Relaxed structures: Ge2Si3

Biaxial strain was applied to Ge2Si3 in the (11-20) plane. Positive strain is tensile. Indices refer to the conventional cell of the ordered crystal (R-3m). On the cubic axes of the simpler crystal in which Si and Ge aren't told apart, (11-20) is of the type {110}. The atoms and the rest of the lattice relaxed, so that the only stress is the imposed one.

Ge2Si3 (R-3m), relaxed in PBE (VASP):
{"group": "R-3m", "cell": {"a": 3.943, "c": 48.286}, "sites": [["Ge", "6c", 0, 0, 0.0256], ["Ge", "6c", 0, 0, 0.3772], ["Si", "6c", 0, 0, 0.1745], ["Si", "6c", 0, 0, 0.2237], ["Si", "6c", 0, 0, 0.4273]]}

Ge2Si3 (R-3m), +1.5% biaxial strain in the (11-20) plane, relaxed in PBE (VASP):
{"group": "C2/m", "cell": {"a": 6.931, "b": 3.919, "c": 16.499, "beta": 98.05}, "sites": [["Ge", "4i", 0.0264, 0, 0.0768], ["Ge", "4i", 0.1238, 0.5, 0.8683], ["Si", "4i", 0.0719, 0.5, 0.7181], ["Si", "4i", 0.1739, 0, 0.5239], ["Si", "4i", 0.2241, 0, 0.6706]]}

Ge2Si3 (R-3m), +3% biaxial strain in the (11-20) plane, relaxed in PBE (VASP):
{"group": "C2/m", "cell": {"a": 7.033, "b": 3.898, "c": 16.743, "beta": 98.05}, "sites": [["Ge", "4i", 0.0274, 0, 0.0768], ["Ge", "4i", 0.1241, 0.5, 0.868], ["Si", "4i", 0.0713, 0.5, 0.7181], ["Si", "4i", 0.1735, 0, 0.5241], ["Si", "4i", 0.2244, 0, 0.6702]]}

Ge2Si3 (R-3m), +4.5% biaxial strain in the (11-20) plane, relaxed in PBE (VASP):
{"group": "C2/m", "cell": {"a": 7.136, "b": 3.875, "c": 16.987, "beta": 98.05}, "sites": [["Ge", "4i", 0.0286, 0, 0.0767], ["Ge", "4i", 0.1249, 0.5, 0.8673], ["Si", "4i", 0.0708, 0.5, 0.7178], ["Si", "4i", 0.1731, 0, 0.5242], ["Si", "4i", 0.2247, 0, 0.6697]]}

Ge2Si3 (R-3m), +4.5% biaxial strain in the (11-20) plane, other dimensions held, relaxed in PBE (VASP):
{"group": "C2/m", "cell": {"a": 7.136, "b": 3.943, "c": 16.987, "beta": 98.05}, "sites": [["Ge", "4i", 0.0277, 0, 0.0771], ["Ge", "4i", 0.124, 0.5, 0.8678], ["Si", "4i", 0.0714, 0.5, 0.7178], ["Si", "4i", 0.1736, 0, 0.524], ["Si", "4i", 0.2242, 0, 0.6699]]}
